Relaxed structures: SiO2

In strained SiO2, one O atom in 16 was replaced by N, F or P. All runs used one cell of 24 atoms, in which the atoms and the lattice normal to the strained plane relaxed.

SiO2 (P42/mnm), under -3.6% of biaxial strain in the (001) plane, relaxed in PBE (Quantum ESPRESSO):
{"group": "P4_2/mnm", "cell": {"a": 4.081, "c": 2.749}, "sites": [["O", "4g", 0.1962, 0.1962, 0.5], ["Si", "2a", 0, 0, 0]]}

N substituting for O in SiO2 (P42/mnm), under -3.6% of biaxial strain in the (001) plane, 1 in 16, spin-polarized, relaxed in PBE (Quantum ESPRESSO):
{"group": "Imm2", "cell": {"a": 5.772, "b": 11.049, "c": 5.772}, "sites": [["N", "2a", 0, 0, 0.6982], ["O", "2a", 0, 0, 0.3006], ["O", "2b", 0, 0.5, 0.3034], ["O", "2b", 0, 0.5, 0.6957], ["O", "4d", 0, 0.2504, 0.3033], ["O", "4d", 0, 0.2511, 0.6963], ["O", "8e", 0.196, 0.3753, 0.9993], ["O", "8e", 0.197, 0.126, 0.0013], ["Si", "2a", 0, 0, 0.0038], ["Si", "2b", 0, 0.5, 0.9989], ["Si", "4d", 0, 0.1259, 0.4991], ["Si", "4d", 0, 0.2498, 0.9995], ["Si", "4d", 0, 0.375, 0.5003]]}

F substituting for O in SiO2 (P42/mnm), under -3.6% of biaxial strain in the (001) plane, 1 in 16, spin-polarized, relaxed in PBE (Quantum ESPRESSO):
{"group": "Imm2", "cell": {"a": 5.772, "b": 11.334, "c": 5.772}, "sites": [["F", "2a", 0, 0, 0.7132], ["O", "2a", 0, 0, 0.3148], ["O", "2b", 0, 0.5, 0.3026], ["O", "2b", 0, 0.5, 0.6958], ["O", "4d", 0, 0.2542, 0.694], ["O", "4d", 0, 0.2547, 0.2992], ["O", "8e", 0.1955, 0.1248, 0.0009], ["O", "8e", 0.1971, 0.3752, 0.9995], ["Si", "2a", 0, 0, 0.0217], ["Si", "2b", 0, 0.5, 0.9988], ["Si", "4d", 0, 0.1357, 0.487], ["Si", "4d", 0, 0.2507, 0.9954], ["Si", "4d", 0, 0.3777, 0.5001]]}

P substituting for O in SiO2 (P42/mnm), under -3.6% of biaxial strain in the (001) plane, 1 in 16, spin-polarized, relaxed in PBE (Quantum ESPRESSO):
24
Lattice="4.0811 -4.0811 0 4.0811 4.0811 0 -4.0811 0 5.8305" pbc="T T T"
O 4.941 -0.791 1.439
O 3.139 -3.267 1.543
Si 1.973 -1.974 1.502
O 3.401 0.828 1.502
O 0.781 -0.824 1.626
Si 2.095 2.027 1.596
O 1.243 -2.834 2.905
O 2.87 -1.225 2.875
Si 4.144 -0.02 2.874
O 1.243 1.247 2.921
Si 0.063 -0.02 2.952
O 2.87 2.856 2.951
Si 2.095 -2.054 4.23
O 0.781 3.258 4.2
O -0.68 0.828 4.324
O 3.139 0.814 4.283
Si 1.973 2.107 4.324
O 0.86 -0.791 4.387
O -1.226 -1.216 5.828
Si 0.058 -0.007 5.828
Si 3.487 0.188 5.828
P -2.787 0.898 5.828
O 1.284 1.257 5.828
O -1.227 2.796 5.828
